Relaxed structures: HfNb3Si4

In HfNb3Si4, every Si atom was replaced by C or Ge. Each began in the structure of HfNb3Si4, and the atoms and the lattice relaxed within its symmetry.

HfNb3Ge4 (Pmmn), held on the lattice of HfNb3Si4, relaxed in PBEsol (GPAW):
{"group": "Pmmn", "origin": 2, "cell": {"a": 3.591, "b": 7.519, "c": 9.439}, "sites": [["Ge", "4e", 0.25, 0.0009, 0.378], ["Ge", "4e", 0.25, 0.5038, 0.871], ["Hf", "2b", 0.25, 0.75, 0.1223], ["Nb", "2a", 0.25, 0.25, 0.1297], ["Nb", "2a", 0.25, 0.25, 0.6234], ["Nb", "2b", 0.25, 0.75, 0.6253]]}
